Relaxed structures: ZnS

Hydrostatic pressure was applied to ZnS. The atoms and the lattice relaxed at each pressure.

ZnS (P3m1), at 2 GPa, relaxed in HSE06:
{"group": "P3m1", "cell": {"a": 3.804, "c": 68.346}, "sites": [["S", "1a", 0, 0, 0.0796], ["S", "1a", 0, 0, 0.216], ["S", "1a", 0, 0, 0.3523], ["S", "1a", 0, 0, 0.4886], ["S", "1a", 0, 0, 0.625], ["S", "1a", 0, 0, 0.7613], ["S", "1a", 0, 0, 0.8976], ["S", "1a", 0, 0, 0.9886], ["S", "1b", "1/3", "2/3", 0.1251], ["S", "1b", "1/3", "2/3", 0.2614], ["S", "1b", "1/3", "2/3", 0.3977], ["S", "1b", "1/3", "2/3", 0.5341], ["S", "1b", "1/3", "2/3", 0.6704], ["S", "1b", "1/3", "2/3", 0.8067], ["S", "1b", "1/3", "2/3", 0.9432], ["S", "1c", "2/3", "1/3", 0.0342], ["S", "1c", "2/3", "1/3", 0.1705], ["S", "1c", "2/3", "1/3", 0.3069], ["S", "1c", "2/3", "1/3", 0.4432], ["S", "1c", "2/3", "1/3", 0.5795], ["S", "1c", "2/3", "1/3", 0.7158], ["S", "1c", "2/3", "1/3", 0.8522], ["Zn", "1a", 0, 0, 0.0455], ["Zn", "1a", 0, 0, 0.1819], ["Zn", "1a", 0, 0, 0.3182], ["Zn", "1a", 0, 0, 0.4545], ["Zn", "1a", 0, 0, 0.5909], ["Zn", "1a", 0, 0, 0.7272], ["Zn", "1a", 0, 0, 0.8635], ["Zn", "1a", 0, 0, 0.9545], ["Zn", "1b", "1/3", "2/3", 0.091], ["Zn", "1b", "1/3", "2/3", 0.2273], ["Zn", "1b", "1/3", "2/3", 0.3637], ["Zn", "1b", "1/3", "2/3", 0.5], ["Zn", "1b", "1/3", "2/3", 0.6363], ["Zn", "1b", "1/3", "2/3", 0.7727], ["Zn", "1b", "1/3", "2/3", 0.9091], ["Zn", "1c", "2/3", "1/3", 0.0001], ["Zn", "1c", "2/3", "1/3", 0.1364], ["Zn", "1c", "2/3", "1/3", 0.2728], ["Zn", "1c", "2/3", "1/3", 0.4091], ["Zn", "1c", "2/3", "1/3", 0.5454], ["Zn", "1c", "2/3", "1/3", 0.6818], ["Zn", "1c", "2/3", "1/3", 0.8181]]}

ZnS (P3m1), at 2 GPa, relaxed in PBEsol:
{"group": "P3m1", "cell": {"a": 3.757, "c": 67.517}, "sites": [["S", "1a", 0, 0, 0.0796], ["S", "1a", 0, 0, 0.216], ["S", "1a", 0, 0, 0.3523], ["S", "1a", 0, 0, 0.4886], ["S", "1a", 0, 0, 0.625], ["S", "1a", 0, 0, 0.7613], ["S", "1a", 0, 0, 0.8976], ["S", "1a", 0, 0, 0.9886], ["S", "1b", "1/3", "2/3", 0.1251], ["S", "1b", "1/3", "2/3", 0.2614], ["S", "1b", "1/3", "2/3", 0.3977], ["S", "1b", "1/3", "2/3", 0.5341], ["S", "1b", "1/3", "2/3", 0.6704], ["S", "1b", "1/3", "2/3", 0.8067], ["S", "1b", "1/3", "2/3", 0.9432], ["S", "1c", "2/3", "1/3", 0.0342], ["S", "1c", "2/3", "1/3", 0.1705], ["S", "1c", "2/3", "1/3", 0.3068], ["S", "1c", "2/3", "1/3", 0.4432], ["S", "1c", "2/3", "1/3", 0.5795], ["S", "1c", "2/3", "1/3", 0.7158], ["S", "1c", "2/3", "1/3", 0.8522], ["Zn", "1a", 0, 0, 0.0456], ["Zn", "1a", 0, 0, 0.1819], ["Zn", "1a", 0, 0, 0.3182], ["Zn", "1a", 0, 0, 0.4545], ["Zn", "1a", 0, 0, 0.5909], ["Zn", "1a", 0, 0, 0.7272], ["Zn", "1a", 0, 0, 0.8635], ["Zn", "1a", 0, 0, 0.9546], ["Zn", "1b", "1/3", "2/3", 0.091], ["Zn", "1b", "1/3", "2/3", 0.2273], ["Zn", "1b", "1/3", "2/3", 0.3637], ["Zn", "1b", "1/3", "2/3", 0.5], ["Zn", "1b", "1/3", "2/3", 0.6363], ["Zn", "1b", "1/3", "2/3", 0.7727], ["Zn", "1b", "1/3", "2/3", 0.909], ["Zn", "1c", "2/3", "1/3", 0], ["Zn", "1c", "2/3", "1/3", 0.1364], ["Zn", "1c", "2/3", "1/3", 0.2728], ["Zn", "1c", "2/3", "1/3", 0.4091], ["Zn", "1c", "2/3", "1/3", 0.5454], ["Zn", "1c", "2/3", "1/3", 0.6818], ["Zn", "1c", "2/3", "1/3", 0.8181]]}

ZnS (P3m1), at 2 GPa, relaxed in r2SCAN:
{"group": "P3m1", "cell": {"a": 3.78, "c": 67.927}, "sites": [["S", "1a", 0, 0, 0.0796], ["S", "1a", 0, 0, 0.216], ["S", "1a", 0, 0, 0.3523], ["S", "1a", 0, 0, 0.4886], ["S", "1a", 0, 0, 0.625], ["S", "1a", 0, 0, 0.7613], ["S", "1a", 0, 0, 0.8976], ["S", "1a", 0, 0, 0.9886], ["S", "1b", "1/3", "2/3", 0.1251], ["S", "1b", "1/3", "2/3", 0.2614], ["S", "1b", "1/3", "2/3", 0.3977], ["S", "1b", "1/3", "2/3", 0.5341], ["S", "1b", "1/3", "2/3", 0.6704], ["S", "1b", "1/3", "2/3", 0.8067], ["S", "1b", "1/3", "2/3", 0.9432], ["S", "1c", "2/3", "1/3", 0.0342], ["S", "1c", "2/3", "1/3", 0.1705], ["S", "1c", "2/3", "1/3", 0.3069], ["S", "1c", "2/3", "1/3", 0.4432], ["S", "1c", "2/3", "1/3", 0.5795], ["S", "1c", "2/3", "1/3", 0.7158], ["S", "1c", "2/3", "1/3", 0.8522], ["Zn", "1a", 0, 0, 0.0456], ["Zn", "1a", 0, 0, 0.1819], ["Zn", "1a", 0, 0, 0.3182], ["Zn", "1a", 0, 0, 0.4545], ["Zn", "1a", 0, 0, 0.5909], ["Zn", "1a", 0, 0, 0.7272], ["Zn", "1a", 0, 0, 0.8635], ["Zn", "1a", 0, 0, 0.9546], ["Zn", "1b", "1/3", "2/3", 0.091], ["Zn", "1b", "1/3", "2/3", 0.2273], ["Zn", "1b", "1/3", "2/3", 0.3637], ["Zn", "1b", "1/3", "2/3", 0.5], ["Zn", "1b", "1/3", "2/3", 0.6363], ["Zn", "1b", "1/3", "2/3", 0.7726], ["Zn", "1b", "1/3", "2/3", 0.909], ["Zn", "1c", "2/3", "1/3", 0.0001], ["Zn", "1c", "2/3", "1/3", 0.1364], ["Zn", "1c", "2/3", "1/3", 0.2728], ["Zn", "1c", "2/3", "1/3", 0.4091], ["Zn", "1c", "2/3", "1/3", 0.5454], ["Zn", "1c", "2/3", "1/3", 0.6818], ["Zn", "1c", "2/3", "1/3", 0.8181]]}

ZnS (P3m1), at 2 GPa, relaxed in r2SCAN+D3(BJ)-ATM:
{"group": "P3m1", "cell": {"a": 3.767, "c": 67.692}, "sites": [["S", "1a", 0, 0, 0.0796], ["S", "1a", 0, 0, 0.216], ["S", "1a", 0, 0, 0.3523], ["S", "1a", 0, 0, 0.4886], ["S", "1a", 0, 0, 0.625], ["S", "1a", 0, 0, 0.7613], ["S", "1a", 0, 0, 0.8976], ["S", "1a", 0, 0, 0.9886], ["S", "1b", "1/3", "2/3", 0.1251], ["S", "1b", "1/3", "2/3", 0.2614], ["S", "1b", "1/3", "2/3", 0.3977], ["S", "1b", "1/3", "2/3", 0.5341], ["S", "1b", "1/3", "2/3", 0.6704], ["S", "1b", "1/3", "2/3", 0.8067], ["S", "1b", "1/3", "2/3", 0.9432], ["S", "1c", "2/3", "1/3", 0.0342], ["S", "1c", "2/3", "1/3", 0.1705], ["S", "1c", "2/3", "1/3", 0.3069], ["S", "1c", "2/3", "1/3", 0.4432], ["S", "1c", "2/3", "1/3", 0.5795], ["S", "1c", "2/3", "1/3", 0.7158], ["S", "1c", "2/3", "1/3", 0.8522], ["Zn", "1a", 0, 0, 0.0456], ["Zn", "1a", 0, 0, 0.1819], ["Zn", "1a", 0, 0, 0.3182], ["Zn", "1a", 0, 0, 0.4545], ["Zn", "1a", 0, 0, 0.5909], ["Zn", "1a", 0, 0, 0.7272], ["Zn", "1a", 0, 0, 0.8635], ["Zn", "1a", 0, 0, 0.9546], ["Zn", "1b", "1/3", "2/3", 0.091], ["Zn", "1b", "1/3", "2/3", 0.2273], ["Zn", "1b", "1/3", "2/3", 0.3637], ["Zn", "1b", "1/3", "2/3", 0.5], ["Zn", "1b", "1/3", "2/3", 0.6363], ["Zn", "1b", "1/3", "2/3", 0.7726], ["Zn", "1b", "1/3", "2/3", 0.909], ["Zn", "1c", "2/3", "1/3", 0.0001], ["Zn", "1c", "2/3", "1/3", 0.1365], ["Zn", "1c", "2/3", "1/3", 0.2728], ["Zn", "1c", "2/3", "1/3", 0.4091], ["Zn", "1c", "2/3", "1/3", 0.5454], ["Zn", "1c", "2/3", "1/3", 0.6818], ["Zn", "1c", "2/3", "1/3", 0.8181]]}

ZnS (P3m1), at 4 GPa, relaxed in HSE06:
{"group": "P3m1", "cell": {"a": 3.775, "c": 67.83}, "sites": [["S", "1a", 0, 0, 0.0796], ["S", "1a", 0, 0, 0.216], ["S", "1a", 0, 0, 0.3523], ["S", "1a", 0, 0, 0.4886], ["S", "1a", 0, 0, 0.625], ["S", "1a", 0, 0, 0.7613], ["S", "1a", 0, 0, 0.8976], ["S", "1a", 0, 0, 0.9886], ["S", "1b", "1/3", "2/3", 0.1251], ["S", "1b", "1/3", "2/3", 0.2614], ["S", "1b", "1/3", "2/3", 0.3977], ["S", "1b", "1/3", "2/3", 0.5341], ["S", "1b", "1/3", "2/3", 0.6704], ["S", "1b", "1/3", "2/3", 0.8067], ["S", "1b", "1/3", "2/3", 0.9432], ["S", "1c", "2/3", "1/3", 0.0342], ["S", "1c", "2/3", "1/3", 0.1705], ["S", "1c", "2/3", "1/3", 0.3069], ["S", "1c", "2/3", "1/3", 0.4432], ["S", "1c", "2/3", "1/3", 0.5795], ["S", "1c", "2/3", "1/3", 0.7158], ["S", "1c", "2/3", "1/3", 0.8522], ["Zn", "1a", 0, 0, 0.0456], ["Zn", "1a", 0, 0, 0.1819], ["Zn", "1a", 0, 0, 0.3182], ["Zn", "1a", 0, 0, 0.4545], ["Zn", "1a", 0, 0, 0.5909], ["Zn", "1a", 0, 0, 0.7272], ["Zn", "1a", 0, 0, 0.8635], ["Zn", "1a", 0, 0, 0.9545], ["Zn", "1b", "1/3", "2/3", 0.091], ["Zn", "1b", "1/3", "2/3", 0.2273], ["Zn", "1b", "1/3", "2/3", 0.3637], ["Zn", "1b", "1/3", "2/3", 0.5], ["Zn", "1b", "1/3", "2/3", 0.6363], ["Zn", "1b", "1/3", "2/3", 0.7727], ["Zn", "1b", "1/3", "2/3", 0.9091], ["Zn", "1c", "2/3", "1/3", 0.0001], ["Zn", "1c", "2/3", "1/3", 0.1364], ["Zn", "1c", "2/3", "1/3", 0.2728], ["Zn", "1c", "2/3", "1/3", 0.4091], ["Zn", "1c", "2/3", "1/3", 0.5454], ["Zn", "1c", "2/3", "1/3", 0.6818], ["Zn", "1c", "2/3", "1/3", 0.8181]]}

ZnS (P3m1), at 4 GPa, relaxed in PBEsol:
{"group": "P3m1", "cell": {"a": 3.73, "c": 67.032}, "sites": [["S", "1a", 0, 0, 0.0796], ["S", "1a", 0, 0, 0.216], ["S", "1a", 0, 0, 0.3523], ["S", "1a", 0, 0, 0.4886], ["S", "1a", 0, 0, 0.625], ["S", "1a", 0, 0, 0.7613], ["S", "1a", 0, 0, 0.8976], ["S", "1a", 0, 0, 0.9886], ["S", "1b", "1/3", "2/3", 0.1251], ["S", "1b", "1/3", "2/3", 0.2614], ["S", "1b", "1/3", "2/3", 0.3977], ["S", "1b", "1/3", "2/3", 0.5341], ["S", "1b", "1/3", "2/3", 0.6704], ["S", "1b", "1/3", "2/3", 0.8067], ["S", "1b", "1/3", "2/3", 0.9432], ["S", "1c", "2/3", "1/3", 0.0342], ["S", "1c", "2/3", "1/3", 0.1705], ["S", "1c", "2/3", "1/3", 0.3069], ["S", "1c", "2/3", "1/3", 0.4432], ["S", "1c", "2/3", "1/3", 0.5795], ["S", "1c", "2/3", "1/3", 0.7158], ["S", "1c", "2/3", "1/3", 0.8522], ["Zn", "1a", 0, 0, 0.0456], ["Zn", "1a", 0, 0, 0.1819], ["Zn", "1a", 0, 0, 0.3182], ["Zn", "1a", 0, 0, 0.4545], ["Zn", "1a", 0, 0, 0.5909], ["Zn", "1a", 0, 0, 0.7272], ["Zn", "1a", 0, 0, 0.8635], ["Zn", "1a", 0, 0, 0.9546], ["Zn", "1b", "1/3", "2/3", 0.091], ["Zn", "1b", "1/3", "2/3", 0.2273], ["Zn", "1b", "1/3", "2/3", 0.3637], ["Zn", "1b", "1/3", "2/3", 0.5], ["Zn", "1b", "1/3", "2/3", 0.6363], ["Zn", "1b", "1/3", "2/3", 0.7726], ["Zn", "1b", "1/3", "2/3", 0.909], ["Zn", "1c", "2/3", "1/3", 0.0001], ["Zn", "1c", "2/3", "1/3", 0.1365], ["Zn", "1c", "2/3", "1/3", 0.2728], ["Zn", "1c", "2/3", "1/3", 0.4091], ["Zn", "1c", "2/3", "1/3", 0.5454], ["Zn", "1c", "2/3", "1/3", 0.6818], ["Zn", "1c", "2/3", "1/3", 0.8181]]}

ZnS (P3m1), at 4 GPa, relaxed in r2SCAN:
{"group": "P3m1", "cell": {"a": 3.752, "c": 67.436}, "sites": [["S", "1a", 0, 0, 0.0797], ["S", "1a", 0, 0, 0.216], ["S", "1a", 0, 0, 0.3523], ["S", "1a", 0, 0, 0.4886], ["S", "1a", 0, 0, 0.625], ["S", "1a", 0, 0, 0.7613], ["S", "1a", 0, 0, 0.8976], ["S", "1a", 0, 0, 0.9886], ["S", "1b", "1/3", "2/3", 0.1251], ["S", "1b", "1/3", "2/3", 0.2614], ["S", "1b", "1/3", "2/3", 0.3977], ["S", "1b", "1/3", "2/3", 0.5341], ["S", "1b", "1/3", "2/3", 0.6704], ["S", "1b", "1/3", "2/3", 0.8067], ["S", "1b", "1/3", "2/3", 0.9432], ["S", "1c", "2/3", "1/3", 0.0342], ["S", "1c", "2/3", "1/3", 0.1705], ["S", "1c", "2/3", "1/3", 0.3069], ["S", "1c", "2/3", "1/3", 0.4432], ["S", "1c", "2/3", "1/3", 0.5795], ["S", "1c", "2/3", "1/3", 0.7158], ["S", "1c", "2/3", "1/3", 0.8522], ["Zn", "1a", 0, 0, 0.0456], ["Zn", "1a", 0, 0, 0.1819], ["Zn", "1a", 0, 0, 0.3182], ["Zn", "1a", 0, 0, 0.4545], ["Zn", "1a", 0, 0, 0.5909], ["Zn", "1a", 0, 0, 0.7272], ["Zn", "1a", 0, 0, 0.8635], ["Zn", "1a", 0, 0, 0.9546], ["Zn", "1b", "1/3", "2/3", 0.091], ["Zn", "1b", "1/3", "2/3", 0.2273], ["Zn", "1b", "1/3", "2/3", 0.3637], ["Zn", "1b", "1/3", "2/3", 0.5], ["Zn", "1b", "1/3", "2/3", 0.6363], ["Zn", "1b", "1/3", "2/3", 0.7726], ["Zn", "1b", "1/3", "2/3", 0.909], ["Zn", "1c", "2/3", "1/3", 0.0001], ["Zn", "1c", "2/3", "1/3", 0.1365], ["Zn", "1c", "2/3", "1/3", 0.2728], ["Zn", "1c", "2/3", "1/3", 0.4091], ["Zn", "1c", "2/3", "1/3", 0.5454], ["Zn", "1c", "2/3", "1/3", 0.6818], ["Zn", "1c", "2/3", "1/3", 0.8181]]}

ZnS (P3m1), at 4 GPa, relaxed in r2SCAN+D3(BJ)-ATM:
{"group": "P3m1", "cell": {"a": 3.74, "c": 67.216}, "sites": [["S", "1a", 0, 0, 0.0797], ["S", "1a", 0, 0, 0.216], ["S", "1a", 0, 0, 0.3523], ["S", "1a", 0, 0, 0.4886], ["S", "1a", 0, 0, 0.6249], ["S", "1a", 0, 0, 0.7613], ["S", "1a", 0, 0, 0.8976], ["S", "1a", 0, 0, 0.9886], ["S", "1b", "1/3", "2/3", 0.1251], ["S", "1b", "1/3", "2/3", 0.2614], ["S", "1b", "1/3", "2/3", 0.3977], ["S", "1b", "1/3", "2/3", 0.5341], ["S", "1b", "1/3", "2/3", 0.6704], ["S", "1b", "1/3", "2/3", 0.8067], ["S", "1b", "1/3", "2/3", 0.9432], ["S", "1c", "2/3", "1/3", 0.0342], ["S", "1c", "2/3", "1/3", 0.1705], ["S", "1c", "2/3", "1/3", 0.3069], ["S", "1c", "2/3", "1/3", 0.4432], ["S", "1c", "2/3", "1/3", 0.5795], ["S", "1c", "2/3", "1/3", 0.7158], ["S", "1c", "2/3", "1/3", 0.8521], ["Zn", "1a", 0, 0, 0.0456], ["Zn", "1a", 0, 0, 0.1819], ["Zn", "1a", 0, 0, 0.3182], ["Zn", "1a", 0, 0, 0.4545], ["Zn", "1a", 0, 0, 0.5909], ["Zn", "1a", 0, 0, 0.7272], ["Zn", "1a", 0, 0, 0.8635], ["Zn", "1a", 0, 0, 0.9546], ["Zn", "1b", "1/3", "2/3", 0.091], ["Zn", "1b", "1/3", "2/3", 0.2273], ["Zn", "1b", "1/3", "2/3", 0.3637], ["Zn", "1b", "1/3", "2/3", 0.5], ["Zn", "1b", "1/3", "2/3", 0.6363], ["Zn", "1b", "1/3", "2/3", 0.7726], ["Zn", "1b", "1/3", "2/3", 0.909], ["Zn", "1c", "2/3", "1/3", 0.0001], ["Zn", "1c", "2/3", "1/3", 0.1365], ["Zn", "1c", "2/3", "1/3", 0.2728], ["Zn", "1c", "2/3", "1/3", 0.4091], ["Zn", "1c", "2/3", "1/3", 0.5454], ["Zn", "1c", "2/3", "1/3", 0.6818], ["Zn", "1c", "2/3", "1/3", 0.8181]]}

ZnS (P3m1), at 6 GPa, relaxed in HSE06:
{"group": "P3m1", "cell": {"a": 3.749, "c": 67.363}, "sites": [["S", "1a", 0, 0, 0.0796], ["S", "1a", 0, 0, 0.216], ["S", "1a", 0, 0, 0.3523], ["S", "1a", 0, 0, 0.4886], ["S", "1a", 0, 0, 0.625], ["S", "1a", 0, 0, 0.7613], ["S", "1a", 0, 0, 0.8976], ["S", "1a", 0, 0, 0.9886], ["S", "1b", "1/3", "2/3", 0.1251], ["S", "1b", "1/3", "2/3", 0.2614], ["S", "1b", "1/3", "2/3", 0.3977], ["S", "1b", "1/3", "2/3", 0.5341], ["S", "1b", "1/3", "2/3", 0.6704], ["S", "1b", "1/3", "2/3", 0.8067], ["S", "1b", "1/3", "2/3", 0.9432], ["S", "1c", "2/3", "1/3", 0.0342], ["S", "1c", "2/3", "1/3", 0.1705], ["S", "1c", "2/3", "1/3", 0.3069], ["S", "1c", "2/3", "1/3", 0.4432], ["S", "1c", "2/3", "1/3", 0.5795], ["S", "1c", "2/3", "1/3", 0.7158], ["S", "1c", "2/3", "1/3", 0.8522], ["Zn", "1a", 0, 0, 0.0456], ["Zn", "1a", 0, 0, 0.1819], ["Zn", "1a", 0, 0, 0.3182], ["Zn", "1a", 0, 0, 0.4545], ["Zn", "1a", 0, 0, 0.5909], ["Zn", "1a", 0, 0, 0.7272], ["Zn", "1a", 0, 0, 0.8635], ["Zn", "1a", 0, 0, 0.9546], ["Zn", "1b", "1/3", "2/3", 0.091], ["Zn", "1b", "1/3", "2/3", 0.2273], ["Zn", "1b", "1/3", "2/3", 0.3637], ["Zn", "1b", "1/3", "2/3", 0.5], ["Zn", "1b", "1/3", "2/3", 0.6363], ["Zn", "1b", "1/3", "2/3", 0.7726], ["Zn", "1b", "1/3", "2/3", 0.9091], ["Zn", "1c", "2/3", "1/3", 0.0001], ["Zn", "1c", "2/3", "1/3", 0.1364], ["Zn", "1c", "2/3", "1/3", 0.2728], ["Zn", "1c", "2/3", "1/3", 0.4091], ["Zn", "1c", "2/3", "1/3", 0.5454], ["Zn", "1c", "2/3", "1/3", 0.6818], ["Zn", "1c", "2/3", "1/3", 0.8181]]}

ZnS (P3m1), at 6 GPa, relaxed in PBEsol:
{"group": "P3m1", "cell": {"a": 3.705, "c": 66.592}, "sites": [["S", "1a", 0, 0, 0.0797], ["S", "1a", 0, 0, 0.216], ["S", "1a", 0, 0, 0.3523], ["S", "1a", 0, 0, 0.4886], ["S", "1a", 0, 0, 0.6249], ["S", "1a", 0, 0, 0.7613], ["S", "1a", 0, 0, 0.8976], ["S", "1a", 0, 0, 0.9886], ["S", "1b", "1/3", "2/3", 0.1251], ["S", "1b", "1/3", "2/3", 0.2614], ["S", "1b", "1/3", "2/3", 0.3977], ["S", "1b", "1/3", "2/3", 0.5341], ["S", "1b", "1/3", "2/3", 0.6704], ["S", "1b", "1/3", "2/3", 0.8067], ["S", "1b", "1/3", "2/3", 0.9432], ["S", "1c", "2/3", "1/3", 0.0342], ["S", "1c", "2/3", "1/3", 0.1705], ["S", "1c", "2/3", "1/3", 0.3069], ["S", "1c", "2/3", "1/3", 0.4432], ["S", "1c", "2/3", "1/3", 0.5795], ["S", "1c", "2/3", "1/3", 0.7158], ["S", "1c", "2/3", "1/3", 0.8522], ["Zn", "1a", 0, 0, 0.0456], ["Zn", "1a", 0, 0, 0.1819], ["Zn", "1a", 0, 0, 0.3182], ["Zn", "1a", 0, 0, 0.4545], ["Zn", "1a", 0, 0, 0.5909], ["Zn", "1a", 0, 0, 0.7272], ["Zn", "1a", 0, 0, 0.8635], ["Zn", "1a", 0, 0, 0.9546], ["Zn", "1b", "1/3", "2/3", 0.091], ["Zn", "1b", "1/3", "2/3", 0.2273], ["Zn", "1b", "1/3", "2/3", 0.3637], ["Zn", "1b", "1/3", "2/3", 0.5], ["Zn", "1b", "1/3", "2/3", 0.6363], ["Zn", "1b", "1/3", "2/3", 0.7726], ["Zn", "1b", "1/3", "2/3", 0.909], ["Zn", "1c", "2/3", "1/3", 0.0001], ["Zn", "1c", "2/3", "1/3", 0.1365], ["Zn", "1c", "2/3", "1/3", 0.2728], ["Zn", "1c", "2/3", "1/3", 0.4091], ["Zn", "1c", "2/3", "1/3", 0.5454], ["Zn", "1c", "2/3", "1/3", 0.6818], ["Zn", "1c", "2/3", "1/3", 0.8181]]}

ZnS (P3m1), at 6 GPa, relaxed in r2SCAN:
{"group": "P3m1", "cell": {"a": 3.727, "c": 66.99}, "sites": [["S", "1a", 0, 0, 0.0797], ["S", "1a", 0, 0, 0.216], ["S", "1a", 0, 0, 0.3523], ["S", "1a", 0, 0, 0.4886], ["S", "1a", 0, 0, 0.6249], ["S", "1a", 0, 0, 0.7613], ["S", "1a", 0, 0, 0.8976], ["S", "1a", 0, 0, 0.9886], ["S", "1b", "1/3", "2/3", 0.1251], ["S", "1b", "1/3", "2/3", 0.2614], ["S", "1b", "1/3", "2/3", 0.3977], ["S", "1b", "1/3", "2/3", 0.5341], ["S", "1b", "1/3", "2/3", 0.6704], ["S", "1b", "1/3", "2/3", 0.8067], ["S", "1b", "1/3", "2/3", 0.9432], ["S", "1c", "2/3", "1/3", 0.0342], ["S", "1c", "2/3", "1/3", 0.1705], ["S", "1c", "2/3", "1/3", 0.3069], ["S", "1c", "2/3", "1/3", 0.4432], ["S", "1c", "2/3", "1/3", 0.5795], ["S", "1c", "2/3", "1/3", 0.7158], ["S", "1c", "2/3", "1/3", 0.8521], ["Zn", "1a", 0, 0, 0.0456], ["Zn", "1a", 0, 0, 0.1819], ["Zn", "1a", 0, 0, 0.3182], ["Zn", "1a", 0, 0, 0.4545], ["Zn", "1a", 0, 0, 0.5909], ["Zn", "1a", 0, 0, 0.7272], ["Zn", "1a", 0, 0, 0.8635], ["Zn", "1a", 0, 0, 0.9546], ["Zn", "1b", "1/3", "2/3", 0.091], ["Zn", "1b", "1/3", "2/3", 0.2273], ["Zn", "1b", "1/3", "2/3", 0.3637], ["Zn", "1b", "1/3", "2/3", 0.5], ["Zn", "1b", "1/3", "2/3", 0.6363], ["Zn", "1b", "1/3", "2/3", 0.7726], ["Zn", "1b", "1/3", "2/3", 0.909], ["Zn", "1c", "2/3", "1/3", 0.0001], ["Zn", "1c", "2/3", "1/3", 0.1365], ["Zn", "1c", "2/3", "1/3", 0.2728], ["Zn", "1c", "2/3", "1/3", 0.4091], ["Zn", "1c", "2/3", "1/3", 0.5454], ["Zn", "1c", "2/3", "1/3", 0.6818], ["Zn", "1c", "2/3", "1/3", 0.8181]]}

ZnS (P3m1), at 6 GPa, relaxed in r2SCAN+D3(BJ)-ATM:
{"group": "P3m1", "cell": {"a": 3.715, "c": 66.783}, "sites": [["S", "1a", 0, 0, 0.0797], ["S", "1a", 0, 0, 0.216], ["S", "1a", 0, 0, 0.3523], ["S", "1a", 0, 0, 0.4886], ["S", "1a", 0, 0, 0.6249], ["S", "1a", 0, 0, 0.7613], ["S", "1a", 0, 0, 0.8976], ["S", "1a", 0, 0, 0.9886], ["S", "1b", "1/3", "2/3", 0.1251], ["S", "1b", "1/3", "2/3", 0.2614], ["S", "1b", "1/3", "2/3", 0.3977], ["S", "1b", "1/3", "2/3", 0.5341], ["S", "1b", "1/3", "2/3", 0.6704], ["S", "1b", "1/3", "2/3", 0.8067], ["S", "1b", "1/3", "2/3", 0.9432], ["S", "1c", "2/3", "1/3", 0.0342], ["S", "1c", "2/3", "1/3", 0.1705], ["S", "1c", "2/3", "1/3", 0.3069], ["S", "1c", "2/3", "1/3", 0.4432], ["S", "1c", "2/3", "1/3", 0.5795], ["S", "1c", "2/3", "1/3", 0.7158], ["S", "1c", "2/3", "1/3", 0.8521], ["Zn", "1a", 0, 0, 0.0456], ["Zn", "1a", 0, 0, 0.1819], ["Zn", "1a", 0, 0, 0.3182], ["Zn", "1a", 0, 0, 0.4545], ["Zn", "1a", 0, 0, 0.5909], ["Zn", "1a", 0, 0, 0.7272], ["Zn", "1a", 0, 0, 0.8635], ["Zn", "1a", 0, 0, 0.9546], ["Zn", "1b", "1/3", "2/3", 0.091], ["Zn", "1b", "1/3", "2/3", 0.2273], ["Zn", "1b", "1/3", "2/3", 0.3637], ["Zn", "1b", "1/3", "2/3", 0.5], ["Zn", "1b", "1/3", "2/3", 0.6363], ["Zn", "1b", "1/3", "2/3", 0.7726], ["Zn", "1b", "1/3", "2/3", 0.909], ["Zn", "1c", "2/3", "1/3", 0.0001], ["Zn", "1c", "2/3", "1/3", 0.1365], ["Zn", "1c", "2/3", "1/3", 0.2728], ["Zn", "1c", "2/3", "1/3", 0.4091], ["Zn", "1c", "2/3", "1/3", 0.5454], ["Zn", "1c", "2/3", "1/3", 0.6818], ["Zn", "1c", "2/3", "1/3", 0.8181]]}
